Be3CdZn3Te7 (R3m)

This crystal was modelled from Be3CdZn3S7 (R3m; itself made from ZnS by substitution) by replacing S by Te.

How was it computed?
r2SCAN: meta-GGA DFT (our DFT code), gave the structure
HSE06: hybrid DFT (VASP), at the r2SCAN geometry

Computing times, on virtual CPUs of a shared AMD EPYC server
Method | k-points | One run
r2SCAN (our DFT code) | 6×6×6 | 2 min on 2 CPUs
r2SCAN+D3(BJ)-ATM (our DFT code) | 6×6×6 | 1.7 min on 1 CPU
HISS (our DFT code) | 4×4×4 | 56 s on 6 CPUs
HSE06 (VASP) | 4×4×4 | not given
One run is the wall time to compute the 14-atom cell from scratch, at fixed geometry with those k-points, plus any analysis of its bands, orbitals and charges, which differs between methods. Semilocal runs correct the energies, forces and stresses of HSE06 (VASP) for a coarse k-mesh, and a single run's time leaves them out.

Spin-orbit coupling is left out of the properties listed below, though the crystal holds Te. For the thermal conductivity, force constants were fitted to randomly displaced supercells, with k-meshes of their own, for the phonons' Boltzmann equation with three-phonon, four-phonon and isotope scattering. The crystal is perfect, ordered and at its 0 K volume, and conduction and scattering by electrons are left out. With r2SCAN or PBEsol, half of about 90 measured crystals came within a fifth and nine in ten within a factor of 2, not counting the softest and most anharmonic, for which no value is given. A random alloy can conduct several times less than an ordered one, and tens of times less if its masses differ widely. A learned potential lacks long-range dipole forces, and is typically 10 to 25% from DFT. The HSE06 k-mesh is coarse, which can put its gap about 0.05 eV off.

Where are the atoms?
The crystal is trigonal, R3m (No. 160, hexagonal axes), with a = 4.223 Å, c = 73.159 Å. Its sites are Be 3a (0, 0, 0.4306), 3a (0, 0, 0.8565), 3a (0, 0, 0.5669); Te 3a (0, 0, 0.0381), 3a (0, 0, 0.7538), 3a (0, 0, 0.4640), 3a (0, 0, 0.1796), 3a (0, 0, 0.8900), 3a (0, 0, 0.6002), 3a (0, 0, 0.3225); Zn 3a (0, 0, 0.0021), 3a (0, 0, 0.7178), 3a (0, 0, 0.1437); Cd 3a (0, 0, 0.2843).

What does the calculation predict?
Property | r2SCAN | HSE06
Band gap (eV) | 1.89 | 2.27
Formation energy (eV/atom) | −0.473 | n/a
Volume per atom (Å³) | 26.90 | n/a
Mean lattice thermal conductivity at 300 K (W/(m K)) | 8.63 | n/a

In r2SCAN the gap is direct; the valence edge is mainly Te p; the conduction edge is mainly Zn s and Te s. PBEsol in our DFT code disagrees on the formation energy, giving −0.329 eV/atom. LDA in the program VASP disagrees on the band gap, giving 1.21 eV.

What is known of its stability?
At 0 K, r2SCAN finds no imaginary vibration at the zone centre, though PBEsol in our DFT code finds a vibration that is very soft or unstable.